Relaxed structures: RbNaS

A uniaxial stress strained RbNaS along [001]. Positive strain is tensile. The atoms and the rest of the lattice relaxed, so that the only stress is the imposed one.

RbNaS (P4/nmm), relaxed in PBEsol (VASP):
{"group": "P4/nmm", "origin": 2, "cell": {"a": 4.651, "c": 7.541}, "sites": [["Na", "2a", 0.25, 0.75, 0], ["Rb", "2c", 0.25, 0.25, 0.3517], ["S", "2c", 0.25, 0.25, 0.7913]]}

RbNaS (P4/nmm), relaxed in PBEsol+D3(BJ) (GPAW):
{"group": "P4/nmm", "origin": 2, "cell": {"a": 4.541, "c": 7.417}, "sites": [["Na", "2a", 0.25, 0.75, 0], ["Rb", "2c", 0.25, 0.25, 0.3533], ["S", "2c", 0.25, 0.25, 0.789]]}

RbNaS (P4/nmm), relaxed in LDA (SIESTA):
{"group": "P4/nmm", "origin": 2, "cell": {"a": 4.573, "c": 7.419}, "sites": [["Na", "2a", 0.25, 0.75, 0], ["Rb", "2c", 0.25, 0.25, 0.3511], ["S", "2c", 0.25, 0.25, 0.7909]]}

RbNaS (P4/nmm), -1% uniaxial strain along [001], relaxed in PBEsol (VASP):
{"group": "P4/nmm", "origin": 2, "cell": {"a": 4.667, "c": 7.466}, "sites": [["Na", "2a", 0.25, 0.75, 0], ["Rb", "2c", 0.25, 0.25, 0.3509], ["S", "2c", 0.25, 0.25, 0.7918]]}

RbNaS (P4/nmm), -1% uniaxial strain along [001], relaxed in PBEsol+D3(BJ) (GPAW):
{"group": "P4/nmm", "origin": 2, "cell": {"a": 4.557, "c": 7.342}, "sites": [["Na", "2a", 0.25, 0.75, 0], ["Rb", "2c", 0.25, 0.25, 0.3522], ["S", "2c", 0.25, 0.25, 0.7895]]}

RbNaS (P4/nmm), -1% uniaxial strain along [001], relaxed in r2SCAN (GPAW):
{"group": "P4/nmm", "origin": 2, "cell": {"a": 4.71, "c": 7.485}, "sites": [["Na", "2a", 0.25, 0.75, 0], ["Rb", "2c", 0.25, 0.25, 0.3496], ["S", "2c", 0.25, 0.25, 0.795]]}

RbNaS (P4/nmm), -1% uniaxial strain along [001], relaxed in LDA (SIESTA):
{"group": "P4/nmm", "origin": 2, "cell": {"a": 4.589, "c": 7.344}, "sites": [["Na", "2a", 0.25, 0.75, 0], ["Rb", "2c", 0.25, 0.25, 0.35], ["S", "2c", 0.25, 0.25, 0.7915]]}

RbNaS (P4/nmm), -0.5% uniaxial strain along [001], relaxed in PBEsol (VASP):
{"group": "P4/nmm", "origin": 2, "cell": {"a": 4.659, "c": 7.503}, "sites": [["Na", "2a", 0.25, 0.75, 0], ["Rb", "2c", 0.25, 0.25, 0.3513], ["S", "2c", 0.25, 0.25, 0.7916]]}

RbNaS (P4/nmm), -0.5% uniaxial strain along [001], relaxed in PBEsol+D3(BJ) (GPAW):
{"group": "P4/nmm", "origin": 2, "cell": {"a": 4.549, "c": 7.379}, "sites": [["Na", "2a", 0.25, 0.75, 0], ["Rb", "2c", 0.25, 0.25, 0.3527], ["S", "2c", 0.25, 0.25, 0.7892]]}

RbNaS (P4/nmm), -0.5% uniaxial strain along [001], relaxed in r2SCAN (GPAW):
{"group": "P4/nmm", "origin": 2, "cell": {"a": 4.702, "c": 7.523}, "sites": [["Na", "2a", 0.25, 0.75, 0], ["Rb", "2c", 0.25, 0.25, 0.35], ["S", "2c", 0.25, 0.25, 0.7948]]}

RbNaS (P4/nmm), -0.5% uniaxial strain along [001], relaxed in LDA (SIESTA):
{"group": "P4/nmm", "origin": 2, "cell": {"a": 4.581, "c": 7.381}, "sites": [["Na", "2a", 0.25, 0.75, 0], ["Rb", "2c", 0.25, 0.25, 0.3505], ["S", "2c", 0.25, 0.25, 0.7912]]}

RbNaS (P4/nmm), +0.5% uniaxial strain along [001], relaxed in PBEsol (VASP):
{"group": "P4/nmm", "origin": 2, "cell": {"a": 4.642, "c": 7.579}, "sites": [["Na", "2a", 0.25, 0.75, 0], ["Rb", "2c", 0.25, 0.25, 0.3521], ["S", "2c", 0.25, 0.25, 0.7911]]}

RbNaS (P4/nmm), +0.5% uniaxial strain along [001], relaxed in PBEsol+D3(BJ) (GPAW):
{"group": "P4/nmm", "origin": 2, "cell": {"a": 4.533, "c": 7.453}, "sites": [["Na", "2a", 0.25, 0.75, 0], ["Rb", "2c", 0.25, 0.25, 0.3538], ["S", "2c", 0.25, 0.25, 0.7888]]}

RbNaS (P4/nmm), +0.5% uniaxial strain along [001], relaxed in r2SCAN (GPAW):
{"group": "P4/nmm", "origin": 2, "cell": {"a": 4.685, "c": 7.598}, "sites": [["Na", "2a", 0.25, 0.75, 0], ["Rb", "2c", 0.25, 0.25, 0.3509], ["S", "2c", 0.25, 0.25, 0.7943]]}

RbNaS (P4/nmm), +0.5% uniaxial strain along [001], relaxed in LDA (SIESTA):
{"group": "P4/nmm", "origin": 2, "cell": {"a": 4.565, "c": 7.455}, "sites": [["Na", "2a", 0.25, 0.75, 0], ["Rb", "2c", 0.25, 0.25, 0.3516], ["S", "2c", 0.25, 0.25, 0.7907]]}

RbNaS (P4/nmm), +1% uniaxial strain along [001], relaxed in PBEsol (VASP):
{"group": "P4/nmm", "origin": 2, "cell": {"a": 4.635, "c": 7.617}, "sites": [["Na", "2a", 0.25, 0.75, 0], ["Rb", "2c", 0.25, 0.25, 0.3524], ["S", "2c", 0.25, 0.25, 0.7909]]}

RbNaS (P4/nmm), +1% uniaxial strain along [001], relaxed in PBEsol+D3(BJ) (GPAW):
{"group": "P4/nmm", "origin": 2, "cell": {"a": 4.525, "c": 7.49}, "sites": [["Na", "2a", 0.25, 0.75, 0], ["Rb", "2c", 0.25, 0.25, 0.3543], ["S", "2c", 0.25, 0.25, 0.7886]]}

RbNaS (P4/nmm), +1% uniaxial strain along [001], relaxed in r2SCAN (GPAW):
{"group": "P4/nmm", "origin": 2, "cell": {"a": 4.678, "c": 7.636}, "sites": [["Na", "2a", 0.25, 0.75, 0], ["Rb", "2c", 0.25, 0.25, 0.3513], ["S", "2c", 0.25, 0.25, 0.7941]]}

RbNaS (P4/nmm), +1% uniaxial strain along [001], relaxed in LDA (SIESTA):
{"group": "P4/nmm", "origin": 2, "cell": {"a": 4.558, "c": 7.492}, "sites": [["Na", "2a", 0.25, 0.75, 0], ["Rb", "2c", 0.25, 0.25, 0.3521], ["S", "2c", 0.25, 0.25, 0.7905]]}

RbNaS (P4/nmm), +1% uniaxial strain along [001], other dimensions held, relaxed in PBEsol (VASP):
{"group": "P4/nmm", "origin": 2, "cell": {"a": 4.651, "c": 7.617}, "sites": [["Na", "2a", 0.25, 0.75, 0], ["Rb", "2c", 0.25, 0.25, 0.352], ["S", "2c", 0.25, 0.25, 0.7913]]}

RbNaS (P4/nmm), +1% uniaxial strain along [001], other dimensions held, relaxed in PBEsol+D3(BJ) (GPAW):
{"group": "P4/nmm", "origin": 2, "cell": {"a": 4.542, "c": 7.49}, "sites": [["Na", "2a", 0.25, 0.75, 0], ["Rb", "2c", 0.25, 0.25, 0.3539], ["S", "2c", 0.25, 0.25, 0.7889]]}

RbNaS (P4/nmm), +1% uniaxial strain along [001], other dimensions held, relaxed in r2SCAN (GPAW):
{"group": "P4/nmm", "origin": 2, "cell": {"a": 4.693, "c": 7.636}, "sites": [["Na", "2a", 0.25, 0.75, 0], ["Rb", "2c", 0.25, 0.25, 0.3509], ["S", "2c", 0.25, 0.25, 0.7945]]}

RbNaS (P4/nmm), +1% uniaxial strain along [001], other dimensions held, relaxed in LDA (SIESTA):
{"group": "P4/nmm", "origin": 2, "cell": {"a": 4.573, "c": 7.492}, "sites": [["Na", "2a", 0.25, 0.75, 0], ["Rb", "2c", 0.25, 0.25, 0.3518], ["S", "2c", 0.25, 0.25, 0.7909]]}
